Relaxed structures: RbScO2

A uniaxial stress strained RbScO2 along [1-100]. Positive strain is tensile. The atoms and the rest of the lattice relaxed, so that the only stress is the imposed one.

RbScO2 (P63/mmc), relaxed in r2SCAN (our DFT code):
{"group": "P6_3/mmc", "cell": {"a": 3.25, "c": 12.788}, "sites": [["O", "4f", "1/3", "2/3", 0.584], ["Rb", "2c", "1/3", "2/3", 0.25], ["Sc", "2a", 0, 0, 0]]}

RbScO2 (P63/mmc), relaxed in MS0 (VASP):
{"group": "P6_3/mmc", "cell": {"a": 3.275, "c": 12.832}, "sites": [["O", "4f", "1/3", "2/3", 0.584], ["Rb", "2c", "1/3", "2/3", 0.25], ["Sc", "2a", 0, 0, 0]]}

RbScO2 (P63/mmc), relaxed in CAM-B3LYP (our DFT code):
{"group": "P6_3/mmc", "cell": {"a": 3.254, "c": 12.81}, "sites": [["O", "4f", "1/3", "2/3", 0.5834], ["Rb", "2c", "1/3", "2/3", 0.25], ["Sc", "2a", 0, 0, 0]]}

RbScO2 (P63/mmc), -2% uniaxial strain along [1-100], relaxed in r2SCAN (our DFT code):
{"group": "Cmcm", "cell": {"a": 3.269, "b": 5.516, "c": 12.819}, "sites": [["O", "8f", 0, 0.3336, 0.0843], ["Rb", "4c", 0, 0.3306, 0.75], ["Sc", "4a", 0, 0, 0]]}

RbScO2 (P63/mmc), -2% uniaxial strain along [1-100], relaxed in PBEsol (our DFT code):
{"group": "Cmcm", "cell": {"a": 3.252, "b": 5.486, "c": 12.697}, "sites": [["O", "8f", 0, 0.3337, 0.0849], ["Rb", "4c", 0, 0.3306, 0.75], ["Sc", "4a", 0, 0, 0]]}

RbScO2 (P63/mmc), -2% uniaxial strain along [1-100], relaxed in MS0 (VASP):
{"group": "Cmcm", "cell": {"a": 3.293, "b": 5.559, "c": 12.865}, "sites": [["O", "8f", 0, 0.3338, 0.0843], ["Rb", "4c", 0, 0.3307, 0.75], ["Sc", "4a", 0, 0, 0]]}

RbScO2 (P63/mmc), -2% uniaxial strain along [1-100], relaxed in HSE06 (our DFT code):
{"group": "Cmcm", "cell": {"a": 3.27, "b": 5.517, "c": 12.809}, "sites": [["O", "8f", 0, 0.3334, 0.084], ["Rb", "4c", 0, 0.3311, 0.75], ["Sc", "4a", 0, 0, 0]]}

RbScO2 (P63/mmc), -2% uniaxial strain along [1-100], relaxed in CAM-B3LYP (our DFT code):
{"group": "Cmcm", "cell": {"a": 3.274, "b": 5.523, "c": 12.841}, "sites": [["O", "8f", 0, 0.3333, 0.0837], ["Rb", "4c", 0, 0.3311, 0.75], ["Sc", "4a", 0, 0, 0]]}

RbScO2 (P63/mmc), -1% uniaxial strain along [1-100], relaxed in r2SCAN (our DFT code):
{"group": "Cmcm", "cell": {"a": 3.259, "b": 5.573, "c": 12.804}, "sites": [["O", "8f", 0, 0.3334, 0.0842], ["Rb", "4c", 0, 0.3321, 0.75], ["Sc", "4a", 0, 0, 0]]}

RbScO2 (P63/mmc), -1% uniaxial strain along [1-100], relaxed in PBEsol (our DFT code):
{"group": "Cmcm", "cell": {"a": 3.241, "b": 5.542, "c": 12.68}, "sites": [["O", "8f", 0, 0.3334, 0.0847], ["Rb", "4c", 0, 0.3321, 0.75], ["Sc", "4a", 0, 0, 0]]}

RbScO2 (P63/mmc), -1% uniaxial strain along [1-100], relaxed in MS0 (VASP):
{"group": "Cmcm", "cell": {"a": 3.284, "b": 5.615, "c": 12.848}, "sites": [["O", "8f", 0, 0.3335, 0.0841], ["Rb", "4c", 0, 0.3322, 0.75], ["Sc", "4a", 0, 0, 0]]}

RbScO2 (P63/mmc), -1% uniaxial strain along [1-100], relaxed in HSE06 (our DFT code):
{"group": "Cmcm", "cell": {"a": 3.26, "b": 5.573, "c": 12.794}, "sites": [["O", "8f", 0, 0.3333, 0.0838], ["Rb", "4c", 0, 0.3324, 0.75], ["Sc", "4a", 0, 0, 0]]}

RbScO2 (P63/mmc), -1% uniaxial strain along [1-100], relaxed in CAM-B3LYP (our DFT code):
{"group": "Cmcm", "cell": {"a": 3.264, "b": 5.58, "c": 12.825}, "sites": [["O", "8f", 0, 0.3332, 0.0835], ["Rb", "4c", 0, 0.3324, 0.75], ["Sc", "4a", 0, 0, 0]]}

RbScO2 (P63/mmc), +1% uniaxial strain along [1-100], relaxed in r2SCAN (our DFT code):
{"group": "Cmcm", "cell": {"a": 3.241, "b": 5.685, "c": 12.771}, "sites": [["O", "8f", 0, 0.3335, 0.5838], ["Rb", "4c", 0, 0.3342, 0.25], ["Sc", "4a", 0, 0, 0]]}

RbScO2 (P63/mmc), +1% uniaxial strain along [1-100], relaxed in PBEsol (our DFT code):
{"group": "Cmcm", "cell": {"a": 3.223, "b": 5.654, "c": 12.646}, "sites": [["O", "8f", 0, 0.3334, 0.5844], ["Rb", "4c", 0, 0.3342, 0.25], ["Sc", "4a", 0, 0, 0]]}

RbScO2 (P63/mmc), +1% uniaxial strain along [1-100], relaxed in MS0 (VASP):
{"group": "Cmcm", "cell": {"a": 3.266, "b": 5.729, "c": 12.815}, "sites": [["O", "8f", 0, 0.3334, 0.5838], ["Rb", "4c", 0, 0.3342, 0.25], ["Sc", "4a", 0, 0, 0]]}

RbScO2 (P63/mmc), +1% uniaxial strain along [1-100], relaxed in HSE06 (our DFT code):
{"group": "Cmcm", "cell": {"a": 3.241, "b": 5.685, "c": 12.764}, "sites": [["O", "8f", 0, 0.3336, 0.5835], ["Rb", "4c", 0, 0.3339, 0.25], ["Sc", "4a", 0, 0, 0]]}

RbScO2 (P63/mmc), +1% uniaxial strain along [1-100], relaxed in CAM-B3LYP (our DFT code):
{"group": "Cmcm", "cell": {"a": 3.245, "b": 5.692, "c": 12.794}, "sites": [["O", "8f", 0, 0.3336, 0.5832], ["Rb", "4c", 0, 0.3339, 0.25], ["Sc", "4a", 0, 0, 0]]}

RbScO2 (P63/mmc), +2% uniaxial strain along [1-100], relaxed in r2SCAN (our DFT code):
{"group": "Cmcm", "cell": {"a": 3.232, "b": 5.741, "c": 12.754}, "sites": [["O", "8f", 0, 0.3338, 0.5837], ["Rb", "4c", 0, 0.3347, 0.25], ["Sc", "4a", 0, 0, 0]]}

RbScO2 (P63/mmc), +2% uniaxial strain along [1-100], relaxed in PBEsol (our DFT code):
{"group": "Cmcm", "cell": {"a": 3.215, "b": 5.71, "c": 12.628}, "sites": [["O", "8f", 0, 0.3337, 0.5842], ["Rb", "4c", 0, 0.3347, 0.25], ["Sc", "4a", 0, 0, 0]]}

RbScO2 (P63/mmc), +2% uniaxial strain along [1-100], relaxed in MS0 (VASP):
{"group": "Cmcm", "cell": {"a": 3.255, "b": 5.785, "c": 12.798}, "sites": [["O", "8f", 0, 0.3335, 0.5837], ["Rb", "4c", 0, 0.3348, 0.25], ["Sc", "4a", 0, 0, 0]]}

RbScO2 (P63/mmc), +2% uniaxial strain along [1-100], relaxed in HSE06 (our DFT code):
{"group": "Cmcm", "cell": {"a": 3.232, "b": 5.742, "c": 12.748}, "sites": [["O", "8f", 0, 0.3341, 0.5833], ["Rb", "4c", 0, 0.3342, 0.25], ["Sc", "4a", 0, 0, 0]]}

RbScO2 (P63/mmc), +2% uniaxial strain along [1-100], relaxed in CAM-B3LYP (our DFT code):
{"group": "Cmcm", "cell": {"a": 3.236, "b": 5.749, "c": 12.778}, "sites": [["O", "8f", 0, 0.3341, 0.5831], ["Rb", "4c", 0, 0.3342, 0.25], ["Sc", "4a", 0, 0, 0]]}

RbScO2 (P63/mmc), +2% uniaxial strain along [1-100], other dimensions held, relaxed in r2SCAN (our DFT code):
{"group": "Cmcm", "cell": {"a": 3.25, "b": 5.741, "c": 12.788}, "sites": [["O", "8f", 0, 0.3338, 0.5835], ["Rb", "4c", 0, 0.3343, 0.25], ["Sc", "4a", 0, 0, 0]]}

RbScO2 (P63/mmc), +2% uniaxial strain along [1-100], other dimensions held, relaxed in PBEsol (our DFT code):
{"group": "Cmcm", "cell": {"a": 3.232, "b": 5.71, "c": 12.663}, "sites": [["O", "8f", 0, 0.3337, 0.584], ["Rb", "4c", 0, 0.3343, 0.25], ["Sc", "4a", 0, 0, 0]]}

RbScO2 (P63/mmc), +2% uniaxial strain along [1-100], other dimensions held, relaxed in MS0 (VASP):
{"group": "Cmcm", "cell": {"a": 3.275, "b": 5.785, "c": 12.832}, "sites": [["O", "8f", 0, 0.3335, 0.5834], ["Rb", "4c", 0, 0.3343, 0.25], ["Sc", "4a", 0, 0, 0]]}

RbScO2 (P63/mmc), +2% uniaxial strain along [1-100], other dimensions held, relaxed in HSE06 (our DFT code):
{"group": "Cmcm", "cell": {"a": 3.25, "b": 5.742, "c": 12.779}, "sites": [["O", "8f", 0, 0.334, 0.5831], ["Rb", "4c", 0, 0.3339, 0.25], ["Sc", "4a", 0, 0, 0]]}

RbScO2 (P63/mmc), +2% uniaxial strain along [1-100], other dimensions held, relaxed in CAM-B3LYP (our DFT code):
{"group": "Cmcm", "cell": {"a": 3.254, "b": 5.749, "c": 12.81}, "sites": [["O", "8f", 0, 0.334, 0.5829], ["Rb", "4c", 0, 0.3339, 0.25], ["Sc", "4a", 0, 0, 0]]}
